Crystal record: HfTiSe3Te (Pm)

The starting structure is that of HfSe2 (P-3m1), with 1/2 of the Hf replaced by Ti and 1/4 of the Se replaced by Te in one ordered arrangement.

Method
Our DFT code relaxed the cell in r2SCAN+D3(BJ), with our DFT code's soft PAW datasets, plane waves to 500 eV, Gaussian smearing of 0.1 eV. That geometry also served for the hybrid HSE06+D3(BJ) (our DFT code). A copy was also relaxed with rVV10 (our DFT code).

Computing times, on virtual CPUs of a shared Intel Xeon server
Method | k-points | One run
r2SCAN+D3(BJ) (our DFT code) | 6×10×6 | 2.9 min on 2 CPUs
r2SCAN+D3(BJ) (GPAW) | 6×10×6 | not given
rVV10 (our DFT code) | 6×10×6 | 97 s on 2 CPUs
r2SCAN (our DFT code) | 6×10×6 | 3.7 min on 1 CPU
HSE06+D3(BJ) (our DFT code) | 6×10×6 | 3.3 min on 8 CPUs
HISS (our DFT code) | 6×10×6 | 7.2 min on 8 CPUs
One run is the wall time to compute the 6-atom cell from scratch, at fixed geometry with those k-points, plus any analysis of its bands, orbitals and charges, which differs between methods.

HSE06+D3(BJ) tends to make a metal's bands too wide and its moments too large, so a GGA is often nearer to measurement. The density of states is a broadened average over interpolated bands, and can be 20% or more from the value at the Fermi level itself.

Structure
The crystal is monoclinic (Pm). Its primitive cell in extended XYZ format, in Å:
6
Lattice="6.3505 0 0.014 0 -3.6985 0 -0.0146 0 -6.4271" pbc="T T T"
Ti 6.262 0 -6.381
Se 4.796 0 -2.054
Se 1.494 0 -4.334
Se 4.789 -1.849 -5.404
Te 1.729 -1.849 -1.022
Hf 6.282 -1.849 -3.244

Properties
Property | r2SCAN+D3(BJ) | HSE06+D3(BJ) | rVV10
Formation energy (eV/atom) | −1.284 | n/a | −1.050
Volume per atom (Å³) | 25.16 | n/a | 25.77
Density of states at E_F (states/eV per atom) | 0.20 | 0.07 | 0.29

It has no band gap in r2SCAN+D3(BJ). It has none in HSE06+D3(BJ) either.